Monoclinic NbPdNi2Si4 from first principles

This crystal was derived from HfPdNi2Si4 (Pm; itself made from NiSi by substitution) by replacing Hf by Nb.

Structure relaxed by PBEsol in the program VASP. Also run on that structure: the hybrid HSE06 (VASP). Relaxed separately: the machine-learned potential SevenNet-l3i5.

Computing times, on virtual CPUs of a shared Intel Xeon server
Method | k-points | One run
PBEsol (VASP) | 8×11×7 | 2.1 min on 2 CPUs
r2SCAN (VASP) | 8×11×7 | 5.3 min on 4 CPUs
MN15-L (VASP) | 8×11×7 | 12 min on 12 CPUs
HSE06 (VASP) | 6×10×6 | 23 min on 16 CPUs
SevenNet-l3i5 | n/a | under 1 s on 1 CPU
One run is the wall time to compute the 8-atom cell from scratch, at fixed geometry with those k-points, plus any analysis of its bands, orbitals and charges, which differs between methods. HSE06 (VASP) takes its exact exchange from every second k-point along each axis.

The properties listed below are for a state with no moment on Ni. Optical values are for the mean permittivity over polarisations, from direct transitions, broadened by 0.1 eV or more, and lack excitons, local fields and phonons. They have a k-mesh of their own (12×16×10), which can leave them a few per cent off. Free electrons have Gaussian fillings of 0.2 eV here, and an assumed damping of 0.1 eV. In tests on known metals, the reflectance of orange or red light was typically 5 points off, but up to 30 in coloured ones such as copper and gold. In tests on known crystals, the index and extinction at 193 nm were typically 0.1 off, and at times 0.6. HSE06 tends to make a metal's bands too wide and its moments too large, so a GGA is often nearer to measurement. The density of states is a broadened average over interpolated bands, and can be 20% or more from the value at the Fermi level itself.

{"space_group": "Pm (No. 6)", "abc_angstrom": [5.289, 3.609, 5.613], "angles": [90, 101.15, 90], "sites": [["Si", "1b", 0.8936, 0.5, 0.3199], ["Si", "1a", 0.1521, 0, 0.5883], ["Si", "1b", 0.3378, 0.5, 0.1035], ["Si", "1a", 0.628, 0, 0.9268], ["Ni", "1b", 0.4218, 0.5, 0.7134], ["Ni", "1a", 0.0453, 0, 0.1607], ["Pd", "1b", 0.9356, 0.5, 0.7863], ["Nb", "1a", 0.5858, 0, 0.4011]]}

Property | Method and value
Formation energy (eV/atom) | PBEsol gives −0.520, SevenNet-l3i5 gives −0.490
Volume per atom (Å³) | PBEsol gives 13.14, SevenNet-l3i5 gives 13.62
Reflectance at 589 nm (%) | PBEsol gives 50.4
Refractive index at 589 nm | PBEsol gives 3.46
Extinction coefficient at 193 nm | PBEsol gives 2.64
Bulk modulus (GPa) | SevenNet-l3i5 gives 154
Density of states at E_F (states/eV per atom) | PBEsol gives 0.36, HSE06 gives 0.24

It has no band gap in PBEsol. It has none in HSE06 either.

At 0 K, SevenNet-l3i5 finds no imaginary vibration in a supercell of 64 atoms.